Relaxed structures: HfTiC2

In HfTiC2, one C atom in 14 was replaced by B, N or O. All runs used one cell of 28 atoms, in which the atoms and the lattice relaxed.

B substituting for C in HfTiC2 (R-3m), 1 in 14, relaxed in r2SCAN (VASP):
{"group": "R3", "cell": {"a": 8.445, "c": 15.535}, "sites": [["B", "3a", 0, 0, 0.2438], ["C", "3a", 0, 0, 0.7539], ["C", "9b", 0.0471, 0.8101, 0.9129], ["C", "9b", 0.0472, 0.8089, 0.4208], ["C", "9b", 0.1416, 0.4277, 0.7534], ["C", "9b", 0.1435, 0.4294, 0.2464], ["Hf", "3a", 0, 0, 0.0008], ["Hf", "9b", 0.0468, 0.8094, 0.6664], ["Hf", "9b", 0.1396, 0.4248, 0.0012], ["Ti", "3a", 0, 0, 0.5001], ["Ti", "9b", 0.049, 0.804, 0.1656], ["Ti", "9b", 0.1435, 0.4301, 0.5004]]}

B substituting for C in HfTiC2 (R-3m), 1 in 14, relaxed in PBE (VASP):
{"group": "R3", "cell": {"a": 8.46, "c": 15.558}, "sites": [["B", "3a", 0, 0, 0.7566], ["C", "3a", 0, 0, 0.2458], ["C", "9b", 0.0473, 0.2389, 0.9129], ["C", "9b", 0.0475, 0.2374, 0.4206], ["C", "9b", 0.1423, 0.7139, 0.2456], ["C", "9b", 0.1434, 0.7138, 0.7541], ["Hf", "3a", 0, 0, 0.9992], ["Hf", "9b", 0.0481, 0.242, 0.6654], ["Hf", "9b", 0.1428, 0.7135, 0.0003], ["Ti", "3a", 0, 0, 0.4999], ["Ti", "9b", 0.0467, 0.2365, 0.1662], ["Ti", "9b", 0.1369, 0.7157, 0.5012]]}

N substituting for C in HfTiC2 (R-3m), 1 in 14, relaxed in r2SCAN (VASP):
{"group": "R3", "cell": {"a": 8.404, "c": 15.493}, "sites": [["C", "3a", 0, 0, 0.2462], ["C", "9b", 0.0469, 0.2374, 0.9126], ["C", "9b", 0.049, 0.2396, 0.4204], ["C", "9b", 0.1424, 0.7151, 0.7541], ["C", "9b", 0.1425, 0.7129, 0.2463], ["Hf", "3a", 0, 0, 0.9995], ["Hf", "9b", 0.0474, 0.2375, 0.6669], ["Hf", "9b", 0.1432, 0.7145, 0.0001], ["N", "3a", 0, 0, 0.7514], ["Ti", "3a", 0, 0, 0.5004], ["Ti", "9b", 0.0461, 0.2373, 0.1666], ["Ti", "9b", 0.1412, 0.7149, 0.5004]]}

N substituting for C in HfTiC2 (R-3m), 1 in 14, relaxed in PBE (VASP):
{"group": "R3", "cell": {"a": 8.421, "c": 15.519}, "sites": [["C", "3a", 0, 0, 0.2459], ["C", "9b", 0.047, 0.2374, 0.9124], ["C", "9b", 0.0489, 0.2394, 0.4208], ["C", "9b", 0.1425, 0.7149, 0.7543], ["C", "9b", 0.1426, 0.7131, 0.246], ["Hf", "3a", 0, 0, 0.9995], ["Hf", "9b", 0.0474, 0.2375, 0.6669], ["Hf", "9b", 0.1432, 0.7145, 0.0001], ["N", "3a", 0, 0, 0.7518], ["Ti", "3a", 0, 0, 0.5004], ["Ti", "9b", 0.0462, 0.2374, 0.1667], ["Ti", "9b", 0.1414, 0.7149, 0.5004]]}

O substituting for C in HfTiC2 (R-3m), 1 in 14, relaxed in r2SCAN (VASP):
{"group": "R3", "cell": {"a": 8.41, "c": 15.524}, "sites": [["C", "3a", 0, 0, 0.7537], ["C", "9b", 0.0446, 0.8085, 0.4201], ["C", "9b", 0.0492, 0.8091, 0.9124], ["C", "9b", 0.1421, 0.4294, 0.7541], ["C", "9b", 0.1434, 0.4259, 0.2463], ["Hf", "3a", 0, 0, 0.0018], ["Hf", "9b", 0.0472, 0.8102, 0.6661], ["Hf", "9b", 0.1402, 0.4257, 0.0005], ["O", "3a", 0, 0, 0.2528], ["Ti", "3a", 0, 0, 0.4994], ["Ti", "9b", 0.0506, 0.7997, 0.1643], ["Ti", "9b", 0.141, 0.432, 0.5002]]}

O substituting for C in HfTiC2 (R-3m), 1 in 14, relaxed in PBE (VASP):
{"group": "R3", "cell": {"a": 8.429, "c": 15.555}, "sites": [["C", "3a", 0, 0, 0.246], ["C", "9b", 0.0462, 0.2373, 0.9122], ["C", "9b", 0.0506, 0.2406, 0.4206], ["C", "9b", 0.1421, 0.7116, 0.2463], ["C", "9b", 0.1424, 0.7156, 0.7546], ["Hf", "3a", 0, 0, 0.9982], ["Hf", "9b", 0.0479, 0.2409, 0.6662], ["Hf", "9b", 0.1435, 0.7139, 0.0005], ["O", "3a", 0, 0, 0.7475], ["Ti", "3a", 0, 0, 0.5006], ["Ti", "9b", 0.0425, 0.2348, 0.1664], ["Ti", "9b", 0.1329, 0.7172, 0.5024]]}
